Monoclinic CdPb2SnTe3S from first principles

CdPb2SnTe3S was derived from CaPb2SnTe4 (P2/m) by replacing 25% of the Te by S in an ordered pattern, then replacing Ca by Cd.

Method
VASP relaxed the cell in r2SCAN, with PBE PAW potentials (S, Cd, Sn_d, Te, Pb_d), a 450 eV cutoff, Gaussian smearing of 0.02 eV. That geometry also served for the hybrid HSE06 (VASP). A copy was also relaxed with PBEsol (VASP).

Computing times, on virtual CPUs of a shared Intel Xeon server
Method | k-points | One run
r2SCAN (VASP) | 4×6×4 | not given
r2SCAN (GPAW) | 4×6×4 | 2.7 min on 6 CPUs
PBEsol (VASP) | 4×6×4 | not given
SCAN (GPAW) | 4×6×4 | 2.7 min on 6 CPUs
mTASK (VASP) | 4×6×4 | not given
Hartree-Fock (VASP) | 2×3×2 | not given
HSE06 (VASP) | 2×4×2 | not given
One run is the wall time to compute the 8-atom cell from scratch, at fixed geometry with those k-points, plus any analysis of its bands, orbitals and charges, which differs between methods. Semilocal runs correct the energies, forces and stresses of HSE06 (VASP) for a coarse k-mesh, and a single run's time leaves them out.

Spin-orbit coupling is left out of the properties listed below, though the crystal holds Pb and Te. The formation energy's elemental references include the S8 molecule. The HSE06 k-mesh is coarse, which can put its gap about 0.1 eV off.

Structure
The crystal is monoclinic (Pm). Its primitive cell in JSON:
{"lattice_angstrom": [[7.9051, 0.0, -0.0925], [0.0, 4.3613, 0.0], [-2.7158, 0.0, 7.2332]], "species": ["Cd", "Sn", "S", "Te", "Te", "Te", "Pb", "Pb"], "fractional": [[0.0401, 0.0, 0.9655], [0.0225, 0.5, 0.5278], [0.2188, 0.0, 0.7366], [0.7368, 0.0, 0.2569], [0.2155, 0.5, 0.2378], [0.7656, 0.5, 0.7779], [0.4937, 0.5, 0.9971], [0.507, 0.0, 0.5005]]}

Properties
Band gap (eV): r2SCAN gives 0.00, HSE06 gives 0.18, PBEsol gives 0.00
Formation energy (eV/atom): r2SCAN gives −0.442, PBEsol gives −0.347
Volume per atom (Å³): r2SCAN gives 31.04, PBEsol gives 29.48

It has no band gap in r2SCAN. Hartree-Fock typically makes a semiconductor's gap 5.9 eV too wide. Hartree-Fock in the program VASP disagrees on the band gap, giving 4.38 eV.

Stability
At 0 K, the machine-learned potential PET-MAD-S 1.6 finds no imaginary vibration in a supercell of 16 atoms.